Relaxed structures: ZnS

In ZnS, every Zn atom was replaced by Mg or Cd. Each began in the structure of ZnS, and the atoms and the lattice relaxed within its symmetry.

ZnS (P63mc), relaxed in LAK (VASP):
{"group": "P6_3mc", "cell": {"a": 3.86, "c": 25.215}, "sites": [["S", "2a", 0, 0, 0.0938], ["S", "2b", "1/3", "2/3", 0.2188], ["S", "2b", "1/3", "2/3", 0.4687], ["S", "2b", "1/3", "2/3", 0.8438], ["Zn", "2a", 0, 0, 0.4998], ["Zn", "2b", "1/3", "2/3", 0.1253], ["Zn", "2b", "1/3", "2/3", 0.375], ["Zn", "2b", "1/3", "2/3", 0.7499]]}

ZnS (P63mc), relaxed in BLYP+D3 (SIESTA):
{"group": "P6_3mc", "cell": {"a": 3.813, "c": 24.957}, "sites": [["S", "2a", 0, 0, 0.0937], ["S", "2b", "1/3", "2/3", 0.2185], ["S", "2b", "1/3", "2/3", 0.4688], ["S", "2b", "1/3", "2/3", 0.8438], ["Zn", "2a", 0, 0, 0.0001], ["Zn", "2b", "1/3", "2/3", 0.125], ["Zn", "2b", "1/3", "2/3", 0.3753], ["Zn", "2b", "1/3", "2/3", 0.75]]}

MgS (P63mc), relaxed in BLYP+D3 (SIESTA):
{"group": "P6_3mc", "cell": {"a": 4.024, "c": 26.257}, "sites": [["Mg", "2a", 0, 0, 0.4999], ["Mg", "2b", "1/3", "2/3", 0.1249], ["Mg", "2b", "1/3", "2/3", 0.3749], ["Mg", "2b", "1/3", "2/3", 0.7502], ["S", "2a", 0, 0, 0.0938], ["S", "2b", "1/3", "2/3", 0.2188], ["S", "2b", "1/3", "2/3", 0.4688], ["S", "2b", "1/3", "2/3", 0.844]]}

CdS (P63mc), relaxed in LAK (VASP):
{"group": "P6_3mc", "cell": {"a": 4.225, "c": 27.568}, "sites": [["Cd", "2a", 0, 0, 0.4999], ["Cd", "2b", "1/3", "2/3", 0.125], ["Cd", "2b", "1/3", "2/3", 0.375], ["Cd", "2b", "1/3", "2/3", 0.75], ["S", "2a", 0, 0, 0.0938], ["S", "2b", "1/3", "2/3", 0.2188], ["S", "2b", "1/3", "2/3", 0.4688], ["S", "2b", "1/3", "2/3", 0.8439]]}

CdS (P63mc), relaxed in BLYP+D3 (SIESTA):
{"group": "P6_3mc", "cell": {"a": 4.151, "c": 27.093}, "sites": [["Cd", "2a", 0, 0, 0.5], ["Cd", "2b", "1/3", "2/3", 0.125], ["Cd", "2b", "1/3", "2/3", 0.375], ["Cd", "2b", "1/3", "2/3", 0.75], ["S", "2a", 0, 0, 0.0938], ["S", "2b", "1/3", "2/3", 0.2188], ["S", "2b", "1/3", "2/3", 0.4688], ["S", "2b", "1/3", "2/3", 0.8438]]}
